HfGeO4 (Ima2)

HfGeO4 was derived from SnSiO4 (Ima2; itself made from SiO2 by substitution) by replacing Sn by Hf, then replacing Si by Ge.

How was it computed?
We optimised the atoms and lattice with plane-wave PBE in VASP, keeping the symmetry. We then ran the hybrid PBE0@PBE (GPAW) and r2SCAN (VASP) on the result. For comparison we relaxed it with the machine-learned potential MACE-MPA-0+D3(BJ).

Computing times, on virtual CPUs of a shared server
Method | k-points | One run
PBE (VASP) | 5×5×5 | not given
r2SCAN (VASP) | 5×5×5 | not given
PBE0@PBE (GPAW) | 3×3×3 | 5.3 min on 6 CPUs
MACE-MPA-0+D3(BJ) | n/a | under 1 s on 1 CPU
One run is the wall time to compute the 12-atom cell from scratch, at fixed geometry with those k-points, plus any analysis of its bands, orbitals and charges, which differs between methods.

Where are the atoms?
Orthorhombic, Ima2 (No. 46), with a = 5.884 Å, b = 10.500 Å, c = 10.545 Å
O 4b (1/4, 0.1018, 0.4914), 4a (0, 0, 0.2741), 4a (0, 0, 0.7317), 4b (1/4, 0.2263, 0.2503)
Ge 4b (1/4, 0.0789, 0.3267)
Hf 4b (1/4, 0.3957, 0.1758)

Hf has 4 O at 1.93 to 1.94 Å; Ge has 4 O at 1.75 to 1.78 Å.

What is known of its stability?
At 0 K, MACE-MPA-0+D3(BJ) finds it unstable, with imaginary vibration at the zone centre (down to 86i cm⁻¹).

What does the calculation predict?
Band gap (eV): PBE gives 3.89, PBE0@PBE gives 6.47, r2SCAN gives 4.58
Formation energy (eV/atom): PBE gives −2.440, MACE-MPA-0+D3(BJ) gives −2.538
Volume per atom (Å³): PBE gives 27.15, MACE-MPA-0+D3(BJ) gives 26.93
Harmonic-mean electron mass (m_e): PBE gives 0.783, r2SCAN gives 0.770

In PBE the gap is direct; the valence edge is mainly O p.

What has been measured?
A sample of this composition has been made, with a cell that fits I41/a (quoted by Shwetha et al., 2014).